Relaxed structures: Fe2SiO4

In Fe2SiO4, one Si atom in 4 was replaced by B, Al or Nb. All runs used one cell of 28 atoms, in which the atoms and the lattice relaxed.

Fe2SiO4 (Fd-3m), spin-polarized, relaxed in LDA (VASP):
{"group": "Fd-3m", "origin": 2, "cell": {"a": 8.08}, "sites": [["Fe", "16c", 0, 0, 0], ["O", "32e", 0.0074, 0.0074, 0.7426], ["Si", "8b", 0.125, 0.125, 0.625]]}

B substituting for Si in Fe2SiO4 (Fd-3m), 1 in 4, spin-polarized, relaxed in LDA (VASP):
{"group": "P-4m2", "cell": {"a": 5.652, "c": 7.971}, "sites": [["B", "1d", 0, 0, 0.5], ["Fe", "4j", 0, 0.2475, 0.1366], ["Fe", "4k", 0.2219, 0.5, 0.3769], ["O", "4j", 0, 0.2144, 0.391], ["O", "4j", 0, 0.2652, 0.8705], ["O", "4k", 0.2425, 0.5, 0.6318], ["O", "4k", 0.2624, 0.5, 0.1189], ["Si", "1b", 0.5, 0.5, 0], ["Si", "2g", 0, 0.5, 0.7465]]}

Al substituting for Si in Fe2SiO4 (Fd-3m), 1 in 4, spin-polarized, relaxed in LDA (VASP):
{"group": "P-4m2", "cell": {"a": 5.732, "c": 8.107}, "sites": [["Al", "1d", 0, 0, 0.5], ["Fe", "4j", 0, 0.2534, 0.126], ["Fe", "4k", 0.2518, 0.5, 0.3768], ["O", "4j", 0, 0.2513, 0.3738], ["O", "4j", 0, 0.2647, 0.8694], ["O", "4k", 0.2347, 0.5, 0.6343], ["O", "4k", 0.2658, 0.5, 0.1172], ["Si", "1b", 0.5, 0.5, 0], ["Si", "2g", 0, 0.5, 0.7519]]}

Nb substituting for Si in Fe2SiO4 (Fd-3m), 1 in 4, spin-polarized, relaxed in LDA (VASP):
{"group": "P-4m2", "cell": {"a": 5.774, "c": 8.181}, "sites": [["Fe", "4j", 0, 0.2407, 0.1079], ["Fe", "4k", 0.2769, 0.5, 0.3731], ["Nb", "1d", 0, 0, 0.5], ["O", "4j", 0, 0.2619, 0.3658], ["O", "4j", 0, 0.2655, 0.8597], ["O", "4k", 0.2272, 0.5, 0.6283], ["O", "4k", 0.2646, 0.5, 0.1158], ["Si", "1b", 0.5, 0.5, 0], ["Si", "2g", 0, 0.5, 0.748]]}
